Computed properties of RbZnP (P4/nmm)

The starting structure is a calculated one from the Alexandria database (agm002305943).

How was it computed?
The geometry is from r2SCAN (VASP, 450 eV cutoff) under symmetry constraints. Single-point runs followed with the hybrid HSE06 (Quantum ESPRESSO) and Hartree-Fock (VASP). Values from PBEsol (Quantum ESPRESSO) follow a separate relaxation.

Computing times, on virtual CPUs of a shared Intel Xeon server
Method | k-points | One run
r2SCAN (VASP) | 7×7×3 | not given
r2SCAN (GPAW) | 7×7×3 | 1.8 min on 2 CPUs
PBEsol (Quantum ESPRESSO) | 7×7×3 | not given
rSCAN (GPAW) | 7×7×3 | 1.8 min on 2 CPUs
HSE06 (Quantum ESPRESSO) | 4×4×2 | not given
Hartree-Fock (VASP) | 4×4×2 | not given
One run is the wall time to compute the 6-atom cell from scratch, at fixed geometry with those k-points, plus any analysis of its bands, orbitals and charges, which differs between methods.

The formation energy's elemental references include orthorhombic P. Hartree-Fock is exact exchange with no correlation, and so no screening. Hartree-Fock typically makes a semiconductor's gap 5.9 eV too wide.

What does the calculation predict?
Property | Method and value
Band gap (eV) | r2SCAN gives 0.45, HSE06 gives 0.83, PBEsol gives 0.12, Hartree-Fock gives 6.57
Formation energy (eV/atom) | r2SCAN gives −0.489, PBEsol gives −0.387
Volume per atom (Å³) | r2SCAN gives 24.27, PBEsol gives 23.48
Bulk modulus (GPa) | PBEsol gives 25
Harmonic-mean electron mass (m_e) | r2SCAN gives 0.243
Shear modulus (GPa) | PBEsol gives 18
Debye temperature from elasticity (K) | PBEsol gives 233
Highest TO phonon at Γ (cm⁻¹) | PBEsol gives 274

In r2SCAN the gap is nearly direct; the valence edge is mainly P p; the conduction edge is mainly Zn s. The machine-learned potential SevenNet-l3i5 has no result, as it relaxes the parent to another structure.

What is known of its stability?
At 0 K, r2SCAN finds no imaginary vibration at the zone centre.

Where are the atoms?
The crystal is tetragonal (P4/nmm). Its primitive cell in POSCAR format:
RbZnP
1.0
4.2316 0 0
0 4.2316 0
0 0 8.1316
P Zn Rb
2 2 2
Direct
0.5 0 0.8323
0 0.5 0.1677
0 0 0
0.5 0.5 0
0.5 0 0.3462
0 0.5 0.6538